Relaxed structures: AgCu2PS4

In AgCu2PS4, one Ag atom in 4 was replaced by Ca, Co or Ni. All runs used one cell of 32 atoms, in which the atoms and the lattice relaxed.

Ca substituting for Ag in AgCu2PS4 (Pmn21), 1 in 4, relaxed in r2SCAN:
32
Lattice="0 6.4441 6.0705 0 -6.4662 6.093 7.7387 0.011 -6.0817" pbc="T T T"
S 5.328 -2.323 -0.79
S 3.888 0.81 -0.533
Cu 5.764 -4.462 0.048
P 3.772 -1.213 0.011
Cu 5.784 2.109 -0.011
S 3.812 -1.365 2.079
S 3.926 5.09 2.068
S 6.024 -4.051 2.267
S 5.992 2.043 2.27
S 1.715 2.404 2.256
S 0 -1.219 2.773
P 0 1.355 2.912
Ag 4.06 -5.449 3.049
Cu 1.948 -2.268 3.039
Ag 3.678 1.006 3.038
Cu 5.79 4.187 3.028
Cu 1.924 4.543 3.047
Cu 5.815 -1.912 3.059
S 0 1.608 5.033
S 0 -5.057 5.111
S 2.411 -2.334 5.291
S 2.06 4.331 5.339
S 5.679 -2.124 5.35
S 3.851 0.799 5.549
Ca 0 -1.063 5.566
Cu 1.975 -4.473 6.129
P 3.967 -1.224 6.092
Cu 1.954 2.098 6.071
Ag 0 5.555 6.353
S 1.746 2.032 8.352
S 0 -0.833 8.496
P 0 1.175 9.087

Ca substituting for Ag in AgCu2PS4 (Pmn21), 1 in 4, relaxed in PBEsol:
32
Lattice="0 6.2251 6.0793 0 -6.2285 6.0827 7.7201 0.0017 -6.081" pbc="T T T"
S 5.274 -2.278 -0.855
S 3.868 0.872 -0.559
P 3.75 -1.143 -0.02
Cu 5.769 2.032 -0.003
Cu 5.777 -4.324 0.111
S 3.845 -1.356 2.056
S 3.875 4.871 2.054
S 5.948 2.083 2.241
S 5.925 -4.084 2.324
S 1.795 2.143 2.322
S 0 -0.947 2.656
Cu 1.929 -2.026 3.046
Cu 5.823 -1.918 3.044
P 0 1.213 3.03
Cu 5.791 4.201 3.044
Cu 1.897 4.309 3.042
Ag 3.851 -5.306 3.059
Ag 3.869 0.921 3.058
S 0 -4.693 5.119
S 0 1.409 5.144
S 2.446 -2.28 5.226
S 5.719 -2.021 5.326
S 2.001 4.206 5.324
S 3.852 0.87 5.522
Ca 0 -1.25 5.683
P 3.97 -1.145 6.061
Cu 1.951 2.03 6.078
Cu 1.943 -4.326 6.192
Ag 0 5.485 6.227
S 1.772 2.082 8.322
S 0 -0.859 8.486
P 0 1.195 9.056

Co substituting for Ag in AgCu2PS4 (Pmn21), 1 in 4, spin-polarized, relaxed in r2SCAN:
32
Lattice="0 6.2424 6.1001 0 -6.2742 6.1325 7.5785 0.0159 -6.1163" pbc="T T T"
S 5.577 -2.011 -0.695
S 3.769 0.873 -0.504
Cu 5.719 -4.2 0.029
P 3.785 -1.138 0.008
Cu 5.722 2.018 0.006
S 3.797 4.863 2.046
S 3.781 -1.395 2.062
S 5.916 -4.16 2.322
S 1.663 2.098 2.306
S 5.895 2.141 2.273
S 0 -0.864 2.468
Cu 5.777 -1.96 3.042
Cu 1.802 4.298 3.026
Ag 3.782 -5.333 3.126
Ag 3.796 0.925 3.11
P 0 1.119 3.061
Cu 5.713 4.277 3.143
Cu 1.866 -1.981 3.159
S 0 -4.989 5.063
S 0 1.108 5.184
S 5.425 -2.152 5.288
S 2.154 4.106 5.272
S 2.002 -2.027 5.421
S 3.81 0.857 5.613
Co 0 -1.068 5.998
Cu 1.86 -4.216 6.146
P 3.794 -1.154 6.124
Cu 1.857 2.002 6.122
Ag 0 5.209 6.066
S 0 -0.835 8.36
S 1.684 2.125 8.389
P 0 1.148 9.088

Co substituting for Ag in AgCu2PS4 (Pmn21), 1 in 4, spin-polarized, relaxed in PBEsol:
32
Lattice="0 6.1876 6.0334 0 -6.2341 6.0809 7.4647 0.0233 -6.0571" pbc="T T T"
S 5.547 -1.986 -0.672
S 3.711 0.899 -0.521
Cu 5.63 -4.147 0.035
P 3.72 -1.121 0.006
Cu 5.647 2.001 0.006
S 3.745 4.837 2.047
S 3.719 -1.374 2.071
S 5.794 -4.125 2.302
S 1.67 2.086 2.278
S 5.772 2.132 2.252
S 0 -0.882 2.405
Cu 5.698 -1.952 3.01
P 0 1.095 3.031
Cu 1.766 4.258 2.987
Ag 3.727 -5.311 3.103
Cu 1.825 -1.97 3.149
Ag 3.737 0.9 3.079
Cu 5.64 4.241 3.125
S 0 -4.966 5.039
S 5.385 -2.159 5.23
S 0 1.028 5.174
S 2.08 4.052 5.206
S 1.917 -2.009 5.385
S 3.754 0.876 5.536
Co 0 -1.075 5.948
Ag 0 5.189 5.986
Cu 1.835 -4.171 6.092
P 3.745 -1.144 6.063
Cu 1.817 1.978 6.064
S 0 -0.871 8.224
S 1.693 2.109 8.309
P 0 1.117 8.99

Ni substituting for Ag in AgCu2PS4 (Pmn21), 1 in 4, spin-polarized, relaxed in r2SCAN:
32
Lattice="0 6.1975 6.106 0 -6.2769 6.1872 7.542 0.0397 -6.1466" pbc="T T T"
S 5.611 -1.951 -0.688
S 3.744 0.876 -0.504
Cu 5.702 -4.144 0.021
P 3.793 -1.135 0.016
Cu 5.713 1.998 -0.006
S 3.787 4.842 2.028
S 3.755 -1.395 2.069
S 5.877 -4.165 2.317
S 1.665 2.073 2.276
S 5.864 2.106 2.268
S 0 -0.883 2.444
P 0 1.099 3.03
Cu 1.832 4.243 3.04
Cu 5.71 -1.994 3.08
Ag 3.774 0.912 3.145
Cu 5.695 4.244 3.147
Ag 3.768 -5.325 3.185
Cu 1.847 -1.994 3.188
S 0 -5.009 5.094
S 0 1.061 5.154
S 5.367 -2.187 5.319
S 2.175 4.05 5.279
S 1.931 -1.99 5.459
S 3.798 0.836 5.642
Cu 1.829 1.958 6.141
Ag 0 5.147 6.054
Cu 1.839 -4.183 6.168
P 3.749 -1.175 6.163
Ni 0 -0.946 6.172
S 1.678 2.067 8.415
S 0 -0.918 8.479
P 0 1.089 9.129

Ni substituting for Ag in AgCu2PS4 (Pmn21), 1 in 4, spin-polarized, relaxed in PBEsol:
32
Lattice="0 6.1778 6.0722 0 -6.2227 6.1182 7.4117 0.0224 -6.0952" pbc="T T T"
S 5.57 -1.953 -0.7
S 3.681 0.892 -0.534
Cu 5.595 -4.109 0.02
P 3.737 -1.126 0.004
Cu 5.614 1.982 0.004
S 3.713 4.839 2.045
S 3.698 -1.362 2.068
S 5.743 -4.116 2.289
S 1.669 2.085 2.266
S 5.729 2.118 2.255
S 0 -0.883 2.404
P 0 1.096 3.025
Cu 1.783 4.228 3.034
Ag 3.702 -5.302 3.132
Cu 5.629 -1.972 3.057
Ag 3.709 0.898 3.109
Cu 5.594 4.22 3.131
Cu 1.817 -1.98 3.154
S 0 -4.968 5.069
S 0 1.017 5.164
S 2.094 4.031 5.246
S 5.317 -2.169 5.269
S 1.842 -1.976 5.395
S 3.731 0.87 5.561
Ag 0 5.165 6.026
Cu 1.817 -4.131 6.116
P 3.674 -1.149 6.099
Ni 0 -0.959 6.126
Cu 1.797 1.96 6.099
S 0 -0.89 8.351
S 1.682 2.096 8.351
P 0 1.102 9.061
